Pt2GeSi (P21/m)

The starting structure is that of PtSi (Pnma), with 1/2 of the Si replaced by Ge in one ordered arrangement.

How was it computed?
The DFT code relaxed the cell in PBEsol, with the DFT code's soft PAW datasets, plane waves to 420 eV, Gaussian smearing of 0.1 eV. A copy was also relaxed with the machine-learned potential PET-OMat-S.

Computing times, on virtual CPUs of a shared Intel Xeon (Granite Rapids) server
Method | k-points | One run
PBEsol | 7×10×6 | 2.9 min on 2 CPUs
r2SCAN | 7×10×6 | 1.8 min on 2 CPUs
PET-OMat-S | n/a | under 1 s on 1 CPU
One run is the wall time to compute the 8-atom cell from scratch, at fixed geometry with those k-points, plus any analysis of its bands, orbitals and charges, which differs between methods.

The density of states is a broadened average over interpolated bands, and can be 20% or more from the value at the Fermi level itself.

Where are the atoms?
data_Pt2GeSi
_symmetry_space_group_name_H-M 'P21/m'
_symmetry_Int_Tables_number 11
_cell_length_a 5.656
_cell_length_b 3.644
_cell_length_c 6.039
_cell_angle_alpha 90
_cell_angle_beta 90.33
_cell_angle_gamma 90
loop_
_atom_site_label
_atom_site_fract_x
_atom_site_fract_y
_atom_site_fract_z
Si1 0.317 0.25 0.0829
Ge1 0.8172 0.25 0.4128
Pt1 0.5038 0.25 0.7058
Pt2 0.0023 0.75 0.1815

What does the calculation predict?
Property | PBEsol | PET-OMat-S
Formation energy (eV/atom) | −0.624 | −0.568
Volume per atom (Å³) | 15.56 | 16.10
Bulk modulus (GPa) | n/a | 154
Density of states at E_F (states/eV per atom) | 0.24 | n/a

It has no band gap in PBEsol.

What is known of its stability?
At 0 K, PET-OMat-S finds no imaginary vibration in a supercell of 64 atoms.